Tetragonal MgSnSb2 from first principles

MgSnSb2 was derived from ZnSnSb2 (I-42d) by replacing Zn by Mg.

Method
We optimised the atoms and lattice with plane-wave HSE06 in our DFT code, keeping the symmetry. We then ran G0W0@r2SCAN (VASP) on the result. For comparison we relaxed it with r2SCAN (our DFT code).

Computing times, on virtual CPUs of a shared AMD EPYC server
Method | k-points | One run
HSE06 (our DFT code) | 5×5×5 | 61 s on 6 CPUs
HSE06 (VASP) | 3×3×3 | not given
r2SCAN (our DFT code) | 5×5×5 | 71 s on 1 CPU
G0W0@r2SCAN (VASP) | 2×2×2 | not given
evGW@r2SCAN (VASP) | 2×2×2 | not given
One run is the wall time to compute the 8-atom cell from scratch, at fixed geometry with those k-points, plus any analysis of its bands, orbitals and charges, which differs between methods. Semilocal runs correct the energies, forces and stresses of HSE06 (VASP) for a coarse k-mesh, and a single run's time leaves them out.

The G0W0@r2SCAN gap is rough, as its basis and k-mesh aren't fully converged. Spin-orbit coupling is left out of the properties listed below, though the crystal holds Sb.

Structure
The crystal is tetragonal (I-42d). Its primitive cell in POSCAR format:
MgSnSb2
1.0
-3.2796 3.2796 6.4411
3.2796 -3.2796 6.4411
3.2796 3.2796 -6.4411
Mg Sn Sb
2 2 4
Direct
0.75 0.25 0.5
0 0 0
0.25 0.75 0.5
0.5 0.5 0
0.6245 0.625 0.4995
0.375 0.8745 0.9995
0.1255 0.125 0.5005
0.875 0.3755 0.0005

Properties
Property | Method and value
Band gap (eV) | HSE06 gives 0.98, G0W0@r2SCAN gives 1.10, r2SCAN gives 0.75
Formation energy (eV/atom) | HSE06 gives −0.213, r2SCAN gives −0.217
Volume per atom (Å³) | HSE06 gives 34.64, r2SCAN gives 34.77
Harmonic-mean electron mass (m_e) | r2SCAN gives 0.072

In HSE06 the gap is direct; the valence edge is mainly Sb p; the conduction edge is mainly Sb s, Sn s and Sb p. evGW@r2SCAN tends to overestimate gaps. The self-consistent evGW@r2SCAN in the program VASP gives a band gap of 1.20 eV. Local-orbital LDA in the program CP2K disagrees on the band gap, giving 0.26 eV. PBEsol in our DFT code disagrees on the band gap, giving 0.34 eV.

Stability
At 0 K, the machine-learned potential SevenNet-0 finds no imaginary vibration in a supercell of 64 atoms.